Relaxed structures: In2ScAlO4

One point defect at a time was put into In2ScAlO4: O vacancy (3-fold site); Al-on-Sc antisite; In-on-Sc antisite. The perfect cell has 32 atoms. Its lattice was held, and the atoms relaxed.

A neutral Al-on-Sc antisite in In2ScAlO4 (P-3m1), 32-atom cell, relaxed in PBE:
{"group": "P-3m1", "cell": {"a": 6.124, "c": 13.259}, "sites": [["Al", "1a", 0, 0, 0], ["Al", "1b", 0, 0, 0.5], ["Al", "3e", 0, 0.5, 0], ["In", "2d", "1/3", "2/3", 0.7561], ["In", "6i", 0.1659, 0.3318, 0.2468], ["O", "2d", "1/3", "2/3", 0.5829], ["O", "2d", "1/3", "2/3", 0.929], ["O", "6i", 0.1563, 0.3126, 0.4202], ["O", "6i", 0.1668, 0.3336, 0.0712], ["Sc", "3f", 0, 0.5, 0.5]]}

A neutral In-on-Sc antisite in In2ScAlO4 (P-3m1), 32-atom cell, relaxed in PBE:
{"group": "P-3m1", "cell": {"a": 6.124, "c": 13.259}, "sites": [["Al", "1a", 0, 0, 0], ["Al", "3e", 0, 0.5, 0], ["In", "1b", 0, 0, 0.5], ["In", "2d", "1/3", "2/3", 0.7564], ["In", "6i", 0.1667, 0.3335, 0.2427], ["O", "2d", "1/3", "2/3", 0.5839], ["O", "2d", "1/3", "2/3", 0.9297], ["O", "6i", 0.1666, 0.3332, 0.0703], ["O", "6i", 0.1718, 0.3436, 0.4129], ["Sc", "3f", 0, 0.5, 0.5]]}
